Relaxed structures: Au

Films of Au with (111) faces were cut to different thicknesses. Each has the bulk's composition, and bare surfaces. The in-plane lattice was held at the bulk's, and all atoms relaxed.

The (111) surface of Au (Im-3m), 5.6 Å film, relaxed in PBEsol (Quantum ESPRESSO):
6
Lattice="4.5806 0 0 -2.2903 3.9669 0 0 0 17.6814" pbc="T T F"
Au 0 0 7.324
Au 2.29 1.322 7.322
Au 0 2.645 7.305
Au 0 0 10.377
Au 2.29 1.322 10.359
Au 0 2.645 10.358

The (111) surface of Au (Im-3m), 7.5 Å film, relaxed in PBEsol (Quantum ESPRESSO):
8
Lattice="4.5806 0 0 -2.2903 3.9669 0 0 0 19.554" pbc="T T F"
Au 0 2.645 6.733
Au 2.29 1.322 7.286
Au 0 0 8.246
Au 0 2.645 9.43
Au 2.29 1.322 10.124
Au 0 0 11.308
Au 0 2.645 12.268
Au 2.29 1.322 12.821

The (111) surface of Au (Im-3m), 9.4 Å film, relaxed in PBEsol (Quantum ESPRESSO):
10
Lattice="4.5806 0 0 -2.2903 3.9669 0 0 0 21.4266" pbc="T T F"
Au 0 2.645 6.705
Au 2.29 1.322 7.349
Au 0 0 8.145
Au 0 2.645 9.372
Au 2.29 1.322 10.327
Au 0 0 11.1
Au 0 2.645 12.054
Au 2.29 1.322 13.282
Au 0 0 14.077
Au 0 2.645 14.721
